Relaxed structures from a DFT study of interstitial Pt in Si3N4 (P31c)

They can include metastable forms and reference structures, such as a clean host or a free molecule. Learned potentials proposed many of the starting structures, and made any amorphous part.

A periodic cell (N48PtSi36, charge +2), relaxed in HSE06:
85
Lattice="3.8763 -6.7139 5.6197 -7.7525 0 5.6197 -3.8763 -6.7139 -5.6197" pbc="T T T"
N -3.867 -6.72 -3.986
N -2.733 -8.9 -2.581
N -6.339 -6.684 -2.602
N -2.623 -4.621 -2.591
N -1.673 -11.126 -1.284
N -5.069 -9.335 -1.283
N -1.043 -6.403 -1.252
N -5.548 -4.39 -1.304
N -1.154 -2.653 -1.276
Si -3.597 -8.437 -1.161
N -3.906 -6.728 -1.158
N -8.76 -6.333 -1.232
Si -5.516 -6.118 -1.197
Si -2.584 -5.601 -1.149
Si -1.381 -9.987 -0.016
Si -6.189 -9.652 -0.023
Si -8.041 -7.424 0.033
Si -0.241 -7.277 0.021
Si -5.214 -3.264 -0.018
Si -2.31 -2.896 0.011
N -2.65 -8.835 0.215
N -6.451 -6.614 0.234
N -2.689 -4.578 0.218
Pt -8.126 -5.04 0.342
N -1.136 -10.82 1.502
N -5.605 -9.001 1.49
N -1.051 -7.028 1.534
N -5.053 -4.105 1.512
N -1.676 -2.317 1.528
Si -2.582 -7.835 1.633
Si -5.532 -7.274 1.647
N -8.765 -7.242 1.627
N -3.907 -6.714 1.633
Si -3.572 -5.015 1.644
Si -1.633 -0.586 1.634
Si 0.321 -11.741 1.661
Si -10.356 -7.906 1.665
N -7.792 -4.507 2.362
N -3.882 -11.165 2.484
N -0.02 -4.502 2.506
Si -4.084 -12.847 2.763
Si -2.294 -10.527 2.784
Si -5.234 -10.117 2.78
Si -0.247 -6.181 2.817
Si 1.548 -3.861 2.809
Si -6.172 -3.826 2.786
Si -1.356 -3.451 2.805
Si -9.148 -3.418 2.815
Si -8.005 -6.262 2.85
N -6.518 -11.287 3.007
N -2.675 -8.851 3.012
N -6.352 -6.698 3.031
N 1.405 -6.696 3.03
N -2.643 -4.604 3.025
N -6.57 -2.152 3.011
N -5.056 -9.284 4.308
N -1.045 -6.427 4.348
N -5.644 -4.423 4.326
Si -6.504 -12.291 4.385
Si -3.557 -8.401 4.432
N -3.891 -6.709 4.448
Si -2.567 -5.602 4.443
Si -7.451 -1.715 4.442
Si -5.523 -6.155 4.453
Si 2.217 -6.142 4.452
N -3.891 -2.317 5.244
N -7.776 -8.966 5.298
N 0.006 -8.949 5.312
Si -6.183 -9.514 5.598
Si -0.232 -7.269 5.624
Si -5.264 -3.32 5.608
N -2.629 -8.827 5.82
N -6.341 -6.771 5.832
N 1.413 -6.74 5.842
N -2.672 -4.604 5.839
N -6.499 -2.111 5.812
N -6.367 -11.284 5.855
N -5.063 -4.117 7.139
N -5.578 -9.017 7.154
Si -2.576 -7.84 7.246
N -1.042 -7.024 7.167
Si -3.583 -5.019 7.244
Si -5.518 -7.281 7.271
N -3.886 -6.717 7.271
N -3.891 -6.716 10.073

A periodic cell (N48PtSi36, charge +1, net moment 1 μB), relaxed in HSE06:
85
Lattice="3.8763 -6.7139 5.6197 -7.7525 0 5.6197 -3.8763 -6.7139 -5.6197" pbc="T T T"
N -3.893 -6.711 -3.982
N -2.698 -8.856 -2.606
N -6.338 -6.69 -2.602
N -2.627 -4.609 -2.606
N -1.703 -11.126 -1.283
N -5.049 -9.337 -1.274
N -8.784 -6.409 -1.287
N -1.044 -6.38 -1.274
N -5.56 -4.396 -1.283
N -1.167 -2.622 -1.277
Si -3.58 -8.413 -1.177
N -3.889 -6.715 -1.167
Si -5.516 -6.129 -1.187
Si -2.586 -5.58 -1.169
Si -1.386 -10.005 -0.009
Si -6.21 -9.613 -0.024
Si -7.991 -7.261 -0.012
Si -0.238 -7.233 -0.003
Si -5.215 -3.28 0.003
Si -2.308 -2.885 0.002
N -2.64 -8.826 0.208
N -6.344 -6.732 0.199
N -2.685 -4.571 0.216
N -1.152 -10.786 1.52
N -8.819 -6.987 1.511
N -1.026 -7.034 1.526
N -5.048 -4.112 1.533
N -1.691 -2.316 1.533
Si 0.306 -11.729 1.634
N -5.626 -9.02 1.551
Si -10.341 -7.838 1.628
Si -2.561 -7.839 1.637
Si -5.504 -7.256 1.603
N -3.88 -6.715 1.636
Si -3.566 -5.008 1.641
Si -1.643 -0.583 1.636
N -3.858 -11.193 2.474
N -7.761 -4.463 2.49
N -0.012 -4.484 2.495
Si -4.102 -12.875 2.799
Si -2.294 -10.539 2.807
Si -5.194 -10.18 2.836
Si -0.232 -6.167 2.812
Si -8.019 -6.131 2.798
Si -6.188 -3.818 2.804
Si 1.552 -3.835 2.805
Si -9.113 -3.435 2.817
Si -1.354 -3.442 2.806
N -6.486 -11.361 3.006
N -2.672 -8.855 3.016
N -6.36 -6.705 3.021
N 1.414 -6.686 3.016
N -2.633 -4.603 3.022
N -6.547 -2.136 3.028
Pt -7.344 -8.882 3.102
N -1.04 -6.42 4.334
N -5.575 -4.41 4.334
N -4.94 -9.414 4.398
N -3.884 -6.726 4.445
Si 2.235 -6.152 4.449
Si -2.566 -5.601 4.439
Si -7.448 -1.71 4.447
Si -6.442 -12.33 4.452
Si -3.526 -8.421 4.463
Si -5.504 -6.135 4.459
N -7.763 -8.949 5.224
N 0.001 -8.954 5.311
N -3.895 -2.236 5.305
Si -6.149 -9.625 5.625
Si -0.236 -7.272 5.617
Si -5.239 -3.281 5.612
N -6.569 -11.291 5.819
N -2.599 -8.82 5.843
N -6.338 -6.756 5.824
N 1.409 -6.745 5.832
N -2.689 -4.581 5.82
N -6.513 -2.121 5.832
N -1.033 -7.011 7.149
N -5.043 -4.109 7.15
N -5.601 -9.034 7.156
Si -3.565 -5.038 7.241
Si -2.554 -7.837 7.265
Si -5.517 -7.302 7.26
N -3.887 -6.73 7.253
N -3.886 -6.724 10.072

A periodic cell (N48PtSi36), relaxed in HSE06:
85
Lattice="3.8763 -6.7139 5.6197 -7.7525 0 5.6197 -3.8763 -6.7139 -5.6197" pbc="T T T"
N -3.897 -6.704 -3.992
N -2.773 -8.843 -2.628
N -6.348 -6.67 -2.606
N -2.646 -4.599 -2.606
N -5.049 -9.332 -1.277
N -8.781 -6.423 -1.276
N -1.04 -6.356 -1.251
N -5.573 -4.393 -1.283
N -1.167 -2.631 -1.283
N -1.736 -11.152 -1.25
Si -3.591 -8.401 -1.171
N -3.893 -6.701 -1.17
Si -5.523 -6.123 -1.183
Si -2.583 -5.571 -1.172
Si -1.381 -10.007 -0.006
Si -6.186 -9.606 -0.007
Si -7.975 -7.27 -0.006
Si -0.226 -7.235 -0.006
Si -5.218 -3.281 -0.001
Si -2.309 -2.881 -0.002
N -2.623 -8.812 0.196
N -6.334 -6.739 0.203
N -2.687 -4.562 0.212
N -1.174 -10.796 1.528
N -5.552 -9.014 1.518
N -8.805 -7.012 1.517
N -1.012 -7.019 1.528
N -5.037 -4.101 1.53
N -1.688 -2.314 1.529
Si 0.295 -11.721 1.631
Si -10.346 -7.832 1.618
Si -2.548 -7.829 1.632
Si -5.488 -7.27 1.619
N -3.858 -6.707 1.627
Si -3.557 -5.004 1.642
Si -1.647 -0.58 1.641
N -3.895 -11.168 2.502
N -7.767 -4.502 2.501
N 0.026 -4.476 2.501
Si -4.123 -12.853 2.803
Si -2.322 -10.535 2.809
Si -5.273 -10.139 2.829
Si -7.971 -6.208 2.827
Si -0.211 -6.155 2.809
Si -6.194 -3.858 2.803
Si 1.605 -3.799 2.828
Si -9.104 -3.458 2.809
Si -1.32 -3.437 2.802
N -6.462 -11.417 2.99
N -2.66 -8.842 3.015
N 1.424 -6.707 3.013
N -6.272 -6.606 2.991
N -2.604 -4.601 3.014
N -6.559 -2.163 3.014
Pt -7.746 -8.963 3.155
N -1.019 -6.411 4.336
N -5.558 -4.395 4.345
Si -6.44 -12.341 4.449
N -4.984 -9.357 4.372
Si -3.534 -8.411 4.448
N -3.858 -6.712 4.449
Si 2.233 -6.167 4.448
Si -5.481 -6.123 4.449
Si -2.543 -5.59 4.437
Si -7.447 -1.723 4.437
N -7.756 -8.954 5.295
N -0.003 -8.954 5.304
N -3.878 -2.24 5.306
Si -6.155 -9.62 5.614
Si -0.233 -7.274 5.619
Si -5.226 -3.272 5.613
N -6.57 -11.294 5.814
N -2.608 -8.826 5.832
N -6.323 -6.757 5.815
N 1.412 -6.762 5.831
N -2.67 -4.578 5.822
N -6.508 -2.119 5.824
N -5.576 -9.047 7.149
N -1.034 -7.021 7.149
N -5.032 -4.119 7.138
N -3.881 -6.739 7.247
Si -3.554 -5.046 7.237
Si -2.556 -7.851 7.261
Si -5.508 -7.313 7.251
N -3.885 -6.737 10.069

A periodic cell (N48PtSi36, charge -1, net moment 1 μB), relaxed in HSE06:
85
Lattice="3.8763 -6.7139 5.6197 -7.7525 0 5.6197 -3.8763 -6.7139 -5.6197" pbc="T T T"
N -3.918 -6.703 -3.994
N -2.801 -8.814 -2.636
N -6.367 -6.656 -2.612
N -2.654 -4.601 -2.604
N -5.056 -9.318 -1.285
N -8.789 -6.437 -1.285
N -5.587 -4.39 -1.286
N -1.162 -2.646 -1.286
N -1.717 -11.148 -1.239
Si -3.597 -8.393 -1.168
N -3.904 -6.692 -1.166
N -1.045 -6.373 -1.24
Si -5.536 -6.119 -1.185
Si -2.58 -5.575 -1.172
Si -1.374 -10.005 0.015
Si -6.174 -9.594 0.003
Si -7.991 -7.266 0.003
Si -0.228 -7.241 0.015
Si -5.218 -3.282 -0.008
Si -2.306 -2.879 -0.008
N -2.612 -8.798 0.192
N -6.344 -6.731 0.202
N -2.685 -4.557 0.209
N -1.201 -10.818 1.541
N -5.412 -9 1.452
N -1.017 -6.984 1.542
N -8.883 -6.904 1.455
N -5.032 -4.097 1.524
N -1.694 -2.311 1.524
Si 0.285 -11.725 1.634
Si -10.351 -7.817 1.604
Si -2.545 -7.818 1.634
Si -5.472 -7.273 1.604
N -3.847 -6.689 1.626
Si -3.547 -4.994 1.644
Si -1.661 -0.576 1.643
N -3.942 -11.144 2.526
N -7.764 -4.554 2.525
N 0.07 -4.447 2.525
Si -4.147 -12.831 2.799
Si -2.358 -10.535 2.809
Si -5.364 -10.092 2.827
Si -7.965 -6.309 2.827
Si -0.194 -6.124 2.81
Si -6.2 -3.889 2.799
Si 1.691 -3.745 2.826
Si -9.086 -3.489 2.809
Si -1.29 -3.427 2.799
N -6.476 -11.453 2.983
N -2.658 -8.834 3.017
N 1.429 -6.714 3.016
N -6.233 -6.6 2.983
N -2.583 -4.592 3.008
N -6.563 -2.187 3.009
Pt -7.753 -8.958 3.125
N -1.01 -6.399 4.334
N -5.543 -4.394 4.335
N -4.998 -9.341 4.381
Si -3.539 -8.411 4.448
Si 2.236 -6.163 4.448
Si -2.533 -5.579 4.435
Si -7.443 -1.737 4.435
Si -6.444 -12.35 4.453
N -3.845 -6.706 4.455
Si -5.471 -6.121 4.452
N -0.002 -8.954 5.295
N -3.878 -2.24 5.328
N -7.755 -8.954 5.426
Si -6.159 -9.616 5.634
Si -0.235 -7.273 5.612
Si -5.222 -3.288 5.624
N -6.586 -11.292 5.812
N -2.606 -8.831 5.829
N -6.316 -6.772 5.812
N 1.407 -6.762 5.828
N -2.659 -4.573 5.822
N -6.51 -2.131 5.822
N -1.033 -7.027 7.144
N -5.09 -4.245 7.072
N -5.542 -9.059 7.162
N -3.871 -6.758 7.245
Si -3.565 -5.059 7.224
Si -2.552 -7.865 7.263
Si -5.5 -7.32 7.253
N -3.887 -6.751 10.074

A periodic cell (N48PtSi36, charge -2), relaxed in HSE06:
85
Lattice="3.8763 -6.7139 5.6197 -7.7525 0 5.6197 -3.8763 -6.7139 -5.6197" pbc="T T T"
N -3.878 -6.718 -3.962
N -2.697 -8.862 -2.575
N -6.333 -6.702 -2.554
N -2.594 -4.613 -2.617
N -8.954 -6.639 -1.369
N -5.202 -4.298 -1.426
N -1.703 -11.114 -1.276
N -4.994 -9.391 -1.271
N -1.025 -6.405 -1.281
N -1.179 -2.598 -1.26
Si -3.598 -8.377 -1.16
Si -2.59 -5.595 -1.174
N -3.913 -6.681 -1.137
Si -5.663 -6.053 -1.023
Si -1.354 -9.978 -0.014
Si -6.185 -9.376 0.026
Si -0.223 -7.264 -0.009
Si -7.922 -7.193 0.009
Si -5.186 -3.289 -0.015
Si -2.3 -2.876 0.033
N -6.105 -7.419 0.114
N -2.617 -8.805 0.21
N -2.644 -4.572 0.225
Pt -7.287 -4.961 0.294
N -1.157 -10.81 1.493
N -1.014 -7.027 1.537
Si 0.312 -11.734 1.644
Si -2.55 -7.834 1.645
N -8.796 -7.107 1.577
N -4.923 -3.99 1.604
N -1.674 -2.311 1.558
N -5.501 -9.128 1.653
Si -10.331 -7.866 1.652
Si -5.45 -7.409 1.696
N -3.856 -6.709 1.685
Si -3.527 -5.008 1.659
Si -1.638 -0.571 1.693
N 0.009 -4.491 2.475
N -3.823 -11.222 2.606
N -7.747 -4.449 2.581
Si -2.234 -10.536 2.829
Si -7.971 -6.177 2.776
Si -0.23 -6.161 2.821
Si -6.144 -3.809 2.83
Si 1.561 -3.826 2.817
Si -9.11 -3.421 2.844
Si -1.324 -3.446 2.831
Si -4.098 -12.91 2.883
Si -5.183 -10.219 2.892
N -2.666 -8.848 3.025
N -6.313 -6.691 3.013
N 1.415 -6.692 3.036
N -2.584 -4.62 3.034
N -6.582 -2.142 3.022
N -6.502 -11.334 3.054
Si -6.456 -12.361 4.445
N -5.022 -9.315 4.384
N -1.018 -6.392 4.364
Si -5.497 -6.141 4.449
N -5.577 -4.414 4.361
Si -3.538 -8.403 4.46
N -3.857 -6.698 4.476
Si 2.221 -6.135 4.474
Si -2.546 -5.54 4.5
Si -7.445 -1.7 4.466
N -7.742 -8.955 5.31
N -3.96 -2.244 5.314
N 0.027 -8.917 5.355
Si -6.172 -9.616 5.636
Si -5.247 -3.28 5.641
Si -0.217 -7.248 5.65
N -6.553 -11.309 5.825
N -2.585 -8.801 5.836
N -6.324 -6.747 5.836
N -2.679 -4.496 5.841
N 1.422 -6.721 5.871
N -6.569 -2.162 5.864
N -5.569 -9.023 7.172
N -1.026 -6.989 7.163
N -5.045 -4.104 7.174
Si -2.542 -7.818 7.278
Si -5.499 -7.281 7.27
N -3.868 -6.698 7.274
Si -3.537 -4.978 7.252
N -3.924 -6.724 10.096

A periodic cell (N48PtSi36, charge -3, net moment 1 μB), relaxed in HSE06:
85
Lattice="3.8763 -6.7139 5.6197 -7.7525 0 5.6197 -3.8763 -6.7139 -5.6197" pbc="T T T"
N -3.885 -6.716 -3.976
N -2.866 -8.818 -2.572
N -6.39 -6.616 -2.62
N -2.625 -4.603 -2.616
N -5.085 -9.32 -1.262
N -1.033 -6.414 -1.292
N -5.574 -4.377 -1.281
N -1.155 -2.636 -1.287
N -1.742 -11.148 -1.247
N -8.739 -6.473 -1.205
Si -5.554 -6.111 -1.195
Si -2.572 -5.59 -1.186
Si -3.638 -8.398 -1.126
N -3.914 -6.678 -1.141
Si -1.385 -10.016 0.001
Si -6.189 -9.613 0.045
Si -7.949 -7.32 0.032
Si -0.241 -7.289 -0.006
Si -5.214 -3.264 -0.011
Si -2.292 -2.87 -0.001
N -2.611 -8.791 0.209
N -6.331 -6.714 0.215
N -2.654 -4.559 0.196
N -5.297 -8.956 1.405
N -1.179 -10.818 1.542
N -1.021 -6.975 1.524
N -8.816 -6.943 1.518
N -5.01 -4.074 1.524
N -1.701 -2.301 1.536
Si 0.3 -11.738 1.62
Si -2.546 -7.813 1.645
Si -5.45 -7.264 1.603
N -3.834 -6.659 1.648
Si -3.521 -4.974 1.645
Si -10.298 -7.885 1.663
Si -1.655 -0.555 1.66
N -3.91 -11.105 2.512
Pt -7.736 -9.422 2.511
N -7.741 -4.463 2.498
N 0.064 -4.437 2.524
Si 1.762 -3.739 2.734
Si -4.259 -12.768 2.811
Si -2.341 -10.521 2.806
Si -5.423 -10.115 2.812
Si -7.961 -6.152 2.796
Si -0.187 -6.11 2.798
Si -6.156 -3.822 2.817
Si -9.101 -3.432 2.791
Si -1.274 -3.415 2.821
N -6.198 -11.769 2.932
N -2.626 -8.815 3.035
N 1.419 -6.735 3.019
N -6.295 -6.644 2.984
N -2.572 -4.589 3.014
N -6.539 -2.143 3.017
N -1.008 -6.41 4.325
N -5.549 -4.387 4.325
N -5.004 -9.345 4.377
Si -3.556 -8.414 4.446
N -3.861 -6.705 4.441
Si 2.239 -6.149 4.434
Si -2.536 -5.581 4.447
Si -7.429 -1.728 4.448
Si -6.395 -12.407 4.489
Si -5.493 -6.11 4.451
N 0.013 -8.958 5.277
N -3.878 -2.271 5.258
N -7.788 -8.976 5.384
Si -6.185 -9.589 5.611
Si -0.216 -7.273 5.608
N -6.338 -6.855 5.748
N -6.572 -11.29 5.802
N -2.605 -8.824 5.826
N 1.426 -6.766 5.819
N -2.635 -4.594 5.832
Si -5.218 -3.332 5.752
N -6.516 -2.137 5.837
N -5.301 -4.662 6.917
N -5.567 -9.023 7.149
N -1.001 -7.061 7.132
Si -5.488 -7.247 7.22
N -3.853 -6.745 7.249
Si -2.549 -7.832 7.254
Si -3.577 -4.956 7.295
N -3.888 -6.754 10.1

A periodic cell (N48PtSi36, charge -4), relaxed in HSE06:
85
Lattice="3.8763 -6.7139 5.6197 -7.7525 0 5.6197 -3.8763 -6.7139 -5.6197" pbc="T T T"
N -3.886 -6.702 -3.973
N -2.861 -8.821 -2.554
N -6.406 -6.593 -2.627
N -2.623 -4.584 -2.624
N -1.77 -11.136 -1.256
N -5.087 -9.323 -1.269
N -1.048 -6.409 -1.303
N -5.561 -4.374 -1.288
N -1.155 -2.623 -1.293
N -8.742 -6.479 -1.181
Si -5.566 -6.107 -1.209
Si -2.579 -5.577 -1.198
Si -3.644 -8.393 -1.123
N -3.922 -6.669 -1.141
Si -1.393 -10.012 -0.016
Si -6.19 -9.617 0.049
Si -7.949 -7.343 0.033
Si -0.259 -7.298 -0.025
Si -5.198 -3.28 -0.006
Si -2.281 -2.861 -0.007
N -2.61 -8.782 0.206
N -6.34 -6.7 0.205
N -2.655 -4.55 0.193
N -5.254 -8.928 1.364
N -1.179 -10.804 1.533
N -8.803 -6.995 1.541
N -1.026 -6.98 1.513
N -5.006 -4.071 1.549
N -1.702 -2.29 1.537
Si 0.3 -11.721 1.616
Si -2.552 -7.813 1.643
Si -5.445 -7.253 1.578
N -3.83 -6.648 1.647
Si -3.517 -4.968 1.646
Si -10.319 -7.903 1.665
Si -1.665 -0.536 1.665
Pt -7.76 -9.525 2.414
N -3.913 -11.071 2.509
N 0.045 -4.451 2.483
N -7.746 -4.446 2.509
Si 1.741 -3.784 2.674
Si -4.326 -12.72 2.815
Si -2.343 -10.512 2.802
Si -5.47 -10.066 2.816
Si -7.969 -6.136 2.79
Si -0.199 -6.129 2.802
Si -9.111 -3.378 2.76
Si -1.273 -3.41 2.815
N -6.117 -11.823 2.93
Si -6.149 -3.834 2.874
N -2.615 -8.804 3.039
N -6.296 -6.624 2.956
N -2.569 -4.587 3.015
N -6.515 -2.158 3.036
N 1.381 -6.773 3.055
N -1.018 -6.418 4.327
N -4.999 -9.326 4.384
N -3.864 -6.704 4.436
Si -5.5 -6.112 4.427
Si 2.22 -6.136 4.429
Si -2.538 -5.582 4.447
N -5.562 -4.389 4.407
Si -7.437 -1.704 4.433
Si -6.39 -12.4 4.507
Si -3.551 -8.415 4.453
N -7.798 -8.978 5.343
N 0.021 -8.961 5.278
N -3.88 -2.286 5.263
Si -6.175 -9.538 5.635
Si -0.211 -7.277 5.611
N -6.364 -6.872 5.687
N -6.567 -11.267 5.803
N -2.585 -8.85 5.817
N 1.424 -6.755 5.821
N -2.607 -4.608 5.835
N -6.548 -2.111 5.82
Si -5.232 -3.337 5.932
N -5.572 -8.95 7.149
N -0.975 -7.087 7.139
N -5.285 -4.997 7.055
Si -5.466 -6.978 7.187
N -3.764 -6.804 7.234
Si -2.504 -7.892 7.255
Si -3.512 -5.037 7.307
N -3.901 -6.726 10.085

A periodic cell (N48PtSi36, charge +4), relaxed in HSE06:
85
Lattice="3.8763 -6.7139 5.6197 -7.7525 0 5.6197 -3.8763 -6.7139 -5.6197" pbc="T T T"
N -3.858 -6.728 -3.95
N -2.655 -8.88 -2.572
N -6.338 -6.732 -2.597
N -2.606 -4.617 -2.592
N -1.657 -11.126 -1.267
N -5.044 -9.326 -1.274
N -1.072 -2.698 -1.281
N -8.745 -6.358 -1.238
N -0.998 -6.376 -1.237
Si -5.452 -6.256 -1.239
Si -2.543 -5.605 -1.173
N -5.612 -4.449 -1.214
Si -3.536 -8.471 -1.149
N -3.845 -6.752 -1.144
Si -4.992 -3.183 -0.106
Si -1.334 -10.009 0.007
Si -6.165 -9.651 -0.004
Si -8.054 -7.333 0.016
Si -0.214 -7.276 0.04
Si -2.217 -2.887 0
N -2.623 -8.867 0.244
N -2.763 -4.544 0.18
N -6.406 -6.594 0.268
Pt -6.899 -4.557 0.46
N -5.575 -9.037 1.523
N -1.043 -7.011 1.546
N -5.144 -4.149 1.471
N -1.654 -2.32 1.524
Si 0.329 -11.749 1.64
N -1.138 -10.83 1.558
Si -2.536 -7.872 1.648
N -8.774 -7.039 1.565
N -3.884 -6.761 1.645
Si -3.502 -5.109 1.625
Si -1.603 -0.587 1.629
Si -10.314 -7.862 1.682
Si -5.498 -7.337 1.707
N -7.695 -4.513 2.39
N -3.887 -11.221 2.49
N 0 -4.489 2.519
Si -2.338 -10.559 2.746
Si -4.108 -12.907 2.796
Si -5.244 -10.184 2.796
Si -0.204 -6.173 2.816
Si 1.584 -3.853 2.83
Si -9.126 -3.434 2.801
Si -1.333 -3.441 2.811
Si -7.972 -6.251 2.86
N -6.497 -11.345 3.023
N -2.643 -8.885 3.044
N 1.434 -6.713 3.046
N -2.664 -4.59 3.006
Si -6.141 -3.796 2.96
N -6.312 -6.695 3.058
N -6.491 -2.144 3.061
N -5.018 -9.388 4.349
N -1.033 -6.41 4.34
Si -3.573 -8.448 4.423
N -5.537 -4.43 4.396
Si -6.452 -12.296 4.46
N -3.854 -6.756 4.469
Si -5.487 -6.175 4.504
Si 2.271 -6.132 4.453
Si -2.559 -5.603 4.451
Si -7.401 -1.702 4.486
N 0.124 -8.861 5.244
N -7.752 -8.954 5.327
N -3.845 -2.253 5.311
Si -6.195 -9.6 5.624
Si -0.169 -7.176 5.613
Si -5.189 -3.292 5.679
N -2.677 -4.604 5.836
N -6.443 -2.099 5.849
N -6.518 -11.293 5.854
N -2.657 -9.047 5.861
N -6.32 -6.768 5.863
N 1.456 -6.689 5.861
N -5.522 -9.047 7.144
N -1.024 -7.078 7.135
N -5.025 -4.13 7.176
Si -2.555 -7.87 7.285
Si -5.495 -7.308 7.286
N -3.855 -6.762 7.262
Si -3.559 -5.049 7.267
N -3.857 -6.733 10.086

A periodic cell (N48PtSi36, charge +4), relaxed in DD-RSH-CAM:
85
Lattice="3.8763 -6.7139 5.6197 -7.7525 0 5.6197 -3.8763 -6.7139 -5.6197" pbc="T T T"
N -3.857 -6.728 -3.955
N -2.666 -8.881 -2.58
N -6.333 -6.72 -2.602
N -2.598 -4.625 -2.6
N -1.658 -11.124 -1.265
N -5.045 -9.326 -1.271
N -1.076 -2.697 -1.28
Si -3.538 -8.47 -1.153
N -3.846 -6.75 -1.15
N -8.747 -6.361 -1.234
N -0.996 -6.38 -1.238
Si -5.451 -6.252 -1.241
Si -2.541 -5.607 -1.178
N -5.611 -4.447 -1.205
Si -4.998 -3.177 -0.104
Si -1.334 -10.008 0.01
Si -6.167 -9.651 0
Si -8.054 -7.332 0.019
Si -0.213 -7.277 0.043
Si -2.218 -2.889 0.004
N -2.616 -8.858 0.235
N -2.766 -4.546 0.174
N -6.403 -6.592 0.267
Pt -6.879 -4.563 0.471
N -5.573 -9.04 1.526
N -1.042 -7.01 1.549
N -5.154 -4.148 1.467
N -1.653 -2.323 1.528
Si 0.328 -11.749 1.636
N -1.142 -10.83 1.561
Si -2.536 -7.872 1.644
N -8.774 -7.037 1.567
N -3.883 -6.761 1.64
Si -3.497 -5.112 1.62
Si -1.602 -0.589 1.626
Si -10.314 -7.861 1.677
Si -5.495 -7.34 1.709
N -7.691 -4.516 2.392
N -3.886 -11.222 2.508
N 0.001 -4.489 2.533
Si -2.341 -10.557 2.75
Si -4.108 -12.905 2.805
Si -5.243 -10.186 2.803
Si -0.204 -6.171 2.82
Si 1.583 -3.853 2.833
Si -9.124 -3.436 2.802
Si -1.332 -3.443 2.815
Si -7.97 -6.251 2.861
N -6.492 -11.352 3.016
N -2.655 -8.886 3.037
N 1.437 -6.703 3.038
N -2.658 -4.599 2.999
Si -6.147 -3.795 2.964
N -6.308 -6.688 3.052
N -6.503 -2.146 3.054
N -1.03 -6.414 4.344
N -5.02 -9.388 4.353
Si -3.576 -8.449 4.42
Si 2.271 -6.13 4.449
Si -2.557 -5.606 4.448
N -5.538 -4.427 4.396
Si -6.452 -12.299 4.456
N -3.853 -6.757 4.464
Si -5.485 -6.174 4.501
Si -7.404 -1.7 4.482
N -7.754 -8.954 5.343
N 0.123 -8.864 5.264
N -3.844 -2.25 5.327
Si -6.199 -9.601 5.627
Si -0.167 -7.179 5.618
Si -5.188 -3.289 5.681
N -6.53 -11.292 5.845
N -2.687 -4.602 5.829
N -6.438 -2.091 5.841
N -2.654 -9.042 5.858
N -6.317 -6.776 5.855
N 1.46 -6.7 5.854
N -5.524 -9.05 7.146
N -1.021 -7.075 7.14
N -5.026 -4.128 7.177
Si -2.554 -7.865 7.285
Si -5.496 -7.309 7.281
N -3.857 -6.761 7.257
Si -3.56 -5.049 7.264
N -3.859 -6.733 10.081

A periodic cell (N48PtSi36, charge +3, net moment 1 μB), relaxed in DD-RSH-CAM:
85
Lattice="3.8763 -6.7139 5.6197 -7.7525 0 5.6197 -3.8763 -6.7139 -5.6197" pbc="T T T"
N -3.863 -6.73 -3.957
N -2.666 -8.878 -2.582
N -6.335 -6.717 -2.603
N -2.599 -4.63 -2.6
N -1.661 -11.127 -1.261
N -5.039 -9.327 -1.27
N -8.786 -6.422 -1.271
N -1.086 -2.691 -1.276
Si -3.54 -8.46 -1.156
N -3.856 -6.744 -1.155
N -1 -6.39 -1.249
Si -5.465 -6.229 -1.233
Si -2.542 -5.606 -1.171
N -5.619 -4.432 -1.216
Si -1.337 -10.006 0.014
Si -6.165 -9.648 0
Si -8.056 -7.331 0.005
Si -0.212 -7.278 0.034
Si -5.016 -3.214 -0.027
Si -2.229 -2.9 0.004
N -2.615 -8.847 0.231
N -6.417 -6.603 0.25
N -2.726 -4.563 0.188
Pt -6.952 -4.544 0.437
N -5.568 -9.025 1.52
N -1.034 -7.014 1.546
N -1.654 -2.33 1.531
Si 0.329 -11.751 1.635
N -1.144 -10.831 1.56
Si -2.542 -7.858 1.643
N -8.778 -7.043 1.558
N -3.879 -6.739 1.642
Si -3.494 -5.071 1.648
N -4.991 -4.072 1.557
Si -1.607 -0.596 1.63
Si -10.315 -7.861 1.67
Si -5.496 -7.314 1.691
N -7.703 -4.508 2.409
N -3.891 -11.22 2.514
N 0.016 -4.491 2.535
Si -4.117 -12.909 2.803
Si -2.34 -10.555 2.761
Si -5.243 -10.173 2.803
Si -7.97 -6.24 2.847
Si -0.204 -6.173 2.819
Si 1.59 -3.849 2.833
Si -1.32 -3.45 2.82
Si -9.12 -3.438 2.805
Si -6.113 -3.803 2.919
N -6.493 -11.345 3.018
N -2.667 -8.88 3.029
N -6.311 -6.684 3.046
N 1.44 -6.702 3.035
N -2.608 -4.619 3.024
N -6.516 -2.155 3.05
N -5.038 -9.361 4.343
N -1.018 -6.427 4.347
Si -6.45 -12.313 4.449
Si -3.576 -8.445 4.424
N -5.547 -4.425 4.391
N -3.852 -6.749 4.469
Si -5.486 -6.168 4.492
Si 2.267 -6.137 4.453
Si -2.541 -5.614 4.458
Si -7.407 -1.707 4.475
N -7.755 -8.957 5.343
N 0.103 -8.894 5.268
N -3.848 -2.259 5.329
Si -6.197 -9.605 5.623
Si -0.169 -7.213 5.616
Si -5.197 -3.293 5.674
N -6.538 -11.298 5.836
N -2.673 -4.603 5.835
N -6.452 -2.102 5.842
N -2.659 -9.019 5.858
N -6.315 -6.776 5.852
N 1.456 -6.719 5.851
N -5.534 -9.051 7.146
N -1.024 -7.076 7.132
N -5.02 -4.126 7.176
Si -2.556 -7.874 7.283
Si -5.495 -7.313 7.279
N -3.857 -6.759 7.26
Si -3.554 -5.048 7.264
N -3.866 -6.736 10.079
